Relaxed structures: NaSnBr3

Biaxial strain was applied to NaSnBr3 in the (010) plane. Positive strain is tensile. Indices refer to the conventional cell of the ordered crystal (Cmc21). The atoms and the rest of the lattice relaxed, so that the only stress is the imposed one.

NaSnBr3 (Cmc21), +0.5% biaxial strain in the (010) plane, relaxed in r2SCAN+rVV10:
{"group": "Cmc2_1", "cell": {"a": 4.279, "b": 20.344, "c": 7.294}, "sites": [["Br", "4a", 0, 0.0744, 0.6626], ["Br", "4a", 0, 0.249, 0.3405], ["Br", "4a", 0, 0.4162, 0.6682], ["Na", "4a", 0, 0.1586, 0.9993], ["Sn", "4a", 0, 0.3525, 0.9949]]}

NaSnBr3 (Cmc21), +0.5% biaxial strain in the (010) plane, relaxed in rVV10:
{"group": "Cmc2_1", "cell": {"a": 4.343, "b": 20.206, "c": 7.355}, "sites": [["Br", "4a", 0, 0.0725, 0.6662], ["Br", "4a", 0, 0.2501, 0.3398], ["Br", "4a", 0, 0.4191, 0.6636], ["Na", "4a", 0, 0.1556, 0.0008], ["Sn", "4a", 0, 0.3533, 0.995]]}

NaSnBr3 (Cmc21), +1% biaxial strain in the (010) plane, relaxed in r2SCAN+rVV10:
{"group": "Cmc2_1", "cell": {"a": 4.301, "b": 20.25, "c": 7.33}, "sites": [["Br", "4a", 0, 0.0748, 0.8384], ["Br", "4a", 0, 0.2492, 0.1594], ["Br", "4a", 0, 0.4163, 0.8308], ["Na", "4a", 0, 0.158, 0.5003], ["Sn", "4a", 0, 0.3522, 0.5055]]}

NaSnBr3 (Cmc21), +1% biaxial strain in the (010) plane, relaxed in rVV10:
{"group": "Cmc2_1", "cell": {"a": 4.364, "b": 20.113, "c": 7.392}, "sites": [["Br", "4a", 0, 0.0729, 0.6651], ["Br", "4a", 0, 0.2503, 0.3399], ["Br", "4a", 0, 0.4191, 0.6647], ["Na", "4a", 0, 0.1548, 0.0011], ["Sn", "4a", 0, 0.3529, 0.9948]]}

NaSnBr3 (Cmc21), +1.5% biaxial strain in the (010) plane, relaxed in r2SCAN+rVV10:
{"group": "Cmc2_1", "cell": {"a": 4.322, "b": 20.154, "c": 7.366}, "sites": [["Br", "4a", 0, 0.0753, 0.8395], ["Br", "4a", 0, 0.2494, 0.1593], ["Br", "4a", 0, 0.4163, 0.8298], ["Na", "4a", 0, 0.1573, 0.5001], ["Sn", "4a", 0, 0.3518, 0.5059]]}

NaSnBr3 (Cmc21), +1.5% biaxial strain in the (010) plane, relaxed in rVV10:
{"group": "Cmc2_1", "cell": {"a": 4.386, "b": 20.009, "c": 7.428}, "sites": [["Br", "4a", 0, 0.0733, 0.836], ["Br", "4a", 0, 0.2505, 0.16], ["Br", "4a", 0, 0.4192, 0.8343], ["Na", "4a", 0, 0.154, 0.4987], ["Sn", "4a", 0, 0.3526, 0.5055]]}

NaSnBr3 (Cmc21), +1.5% biaxial strain in the (010) plane, other dimensions held, relaxed in r2SCAN+rVV10:
{"group": "Cmc2_1", "cell": {"a": 4.322, "b": 20.439, "c": 7.366}, "sites": [["Br", "4a", 0, 0.0765, 0.8398], ["Br", "4a", 0, 0.2491, 0.1593], ["Br", "4a", 0, 0.415, 0.8293], ["Na", "4a", 0, 0.1582, 0.5001], ["Sn", "4a", 0, 0.3512, 0.506]]}

NaSnBr3 (Cmc21), +1.5% biaxial strain in the (010) plane, other dimensions held, relaxed in rVV10:
{"group": "Cmc2_1", "cell": {"a": 4.386, "b": 20.309, "c": 7.428}, "sites": [["Br", "4a", 0, 0.0745, 0.8365], ["Br", "4a", 0, 0.2502, 0.1601], ["Br", "4a", 0, 0.4181, 0.8336], ["Na", "4a", 0, 0.1547, 0.4987], ["Sn", "4a", 0, 0.352, 0.5057]]}
